Crystal record: W2ZrS5Te (Cm)

W2ZrS5Te was modelled from W2SnS5Te (Cm; itself made from WS2 by substitution) by replacing Sn by Zr.

How was it computed?
The geometry is from HSE06+D3 (VASP, 450 eV cutoff) under symmetry constraints. Values from r2SCAN+D3(BJ) (VASP) and the machine-learned potential PET-MAD-S 1.6+D3(BJ) follow a separate relaxation.

Computing times, on virtual CPUs of a shared AMD EPYC server
Method | k-points | One run
HSE06+D3 (VASP) | 5×2×5 | 28 min on 16 CPUs
r2SCAN+D3(BJ) (VASP) | 8×4×8 | 4.9 min on 2 CPUs
r2SCAN+rVV10 (VASP) | 8×4×8 | 7.4 min on 1 CPU
HLE17 (VASP) | 8×4×8 | 51 min on 1 CPU
Hartree-Fock (VASP) | 5×2×5 | 20 min on 16 CPUs
PET-MAD-S 1.6+D3(BJ) | n/a | under 1 s on 1 CPU
One run is the wall time to compute the 9-atom cell from scratch, at fixed geometry with those k-points, plus any analysis of its bands, orbitals and charges, which differs between methods. Semilocal runs correct the energies, forces and stresses of HSE06+D3 (VASP) for a coarse k-mesh, and a single run's time leaves them out.

Spin-orbit coupling is left out of the properties listed below, though the crystal holds Te and W. The formation energy's elemental references include the S8 molecule. HSE06+D3 (VASP): In tests on layered crystals, this functional mostly had a layer's own lattice within 1%, but put the layers 2 to 3% too far apart. The HSE06+D3 k-mesh is coarse, which can put its gap about 0.05 eV off.

Where are the atoms?
The crystal is monoclinic (Cm). Its primitive cell in POSCAR format:
W2ZrS5Te
1.0
0 3.3191 0
-3.1097 0 7.0491
8.0693 -1.6596 0.1048
S Zr Te W
5 1 1 2
Direct
0.397 0.0247 0.7941
0.5026 0.7607 0.0053
0.0467 0.327 0.0934
0.1594 0.0687 0.3188
0.8347 0.4537 0.6694
0.6599 0.3107 0.3198
0.7184 0.7199 0.4367
0.3473 0.6941 0.6947
0.9965 0.9839 0.9929

What is known of its stability?
At 0 K, PET-MAD-S 1.6+D3(BJ) finds no imaginary vibration in a supercell of 36 atoms.

What does the calculation predict?
Property | HSE06+D3 | r2SCAN+D3(BJ) | PET-MAD-S 1.6+D3(BJ)
Band gap (eV) | 0.75 | 0.30 | n/a
Formation energy (eV/atom) | n/a | −0.995 | −1.067
Volume per atom (Å³) | 21.10 | 21.02 | 20.95
Bulk modulus (GPa) | n/a | n/a | 40

In HSE06+D3 the gap is indirect; the valence edge is mainly W d and S p. Hartree-Fock typically makes a semiconductor's gap 5.9 eV too wide. Hartree-Fock in the program VASP disagrees on the band gap, giving 5.56 eV. Local-orbital vdW-DF2 in the program SIESTA disagrees on the volume per atom, giving 23.76 Å³.